Computed properties of TaFeAgO6 (P312)

TaFeAgO6 was built from TaRuAgO6 (P312) by replacing Ru by Fe.

We optimised the atoms and lattice with plane-wave r2SCAN in VASP, keeping the symmetry. For comparison we relaxed it with PBEsol (VASP) and the machine-learned potential MACE-MPA-0.

Computing times, on virtual CPUs of a shared Intel Xeon server
Method | k-points | One run
r2SCAN (VASP) | 7×7×7 | not given
PBEsol (VASP) | 7×7×7 | not given
rMS-RPBEl (VASP) | 7×7×7 | not given
HSE06 (VASP) | 4×4×4 | not given
MACE-MPA-0 | n/a | under 1 s on 1 CPU
PBEsol+DMFT (w2dynamics) | 10×10×10 | 6.8 min on 8 CPUs
One run is the wall time to compute the 9-atom cell from scratch, at fixed geometry with those k-points, plus any analysis of its bands, orbitals and charges, which differs between methods. DMFT's k-points and times are for primitive cells, which can have fewer atoms, and one run covers its bands and all the iterations of its loop.

A machine-learned potential finds that this structure, once disturbed, distorts and gains at least 19 meV per atom. r2SCAN tends to overstate a metal's moments. The density of states is a broadened average over interpolated bands, and can be 20% or more from the value at the Fermi level itself. The spins were started parallel, and another order may lie lower.

The crystal is trigonal (P312). Its primitive cell in fractional coordinates:
a, b, c = 5.062, 5.062, 4.644 Å; α, β, γ = 90°, 90°, 120°
O 0.0177 0.3747 0.2748
O 0.6253 0.6429 0.2748
O 0.3571 0.9823 0.2748
O 0.6253 0.9823 0.7252
O 0.3571 0.3747 0.7252
O 0.0177 0.6429 0.7252
Fe 0.3333 0.6667 0.5
Ag 0 0 0
Ta 0.6667 0.3333 0.5

At 0 K, MACE-MPA-0 finds it unstable, with imaginary vibration in a supercell of 72 atoms (down to 37i cm⁻¹).

Property | Method and value
Formation energy (eV/atom) | r2SCAN gives −1.618, PBEsol gives −1.512
Spin moment per atom (μB) | r2SCAN gives 0.25, PBEsol gives 0.27
Volume per atom (Å³) | r2SCAN gives 11.45, PBEsol gives 11.19, MACE-MPA-0 gives 12.11
Bulk modulus (GPa) | MACE-MPA-0 gives 97
Density of states at E_F (states/eV per atom) | r2SCAN gives 0.32, PBEsol gives 0.38

It has no band gap in r2SCAN, and the states at the Fermi level are mainly O p and Ag d. Dynamical mean-field theory (PBEsol+DMFT in w2dynamics; U = 7.2 eV and J = 0.82 eV on Fe d; a static U of 8 eV on O p) describes the paramagnet at 600 K. Such results depend on U and J, and some true Mott insulators stay metals. The paramagnet is a metal whose carriers scatter off the localised d electrons of Fe, so no mass enhancement is given. It has unscreened d moments of up to 2.9 μB.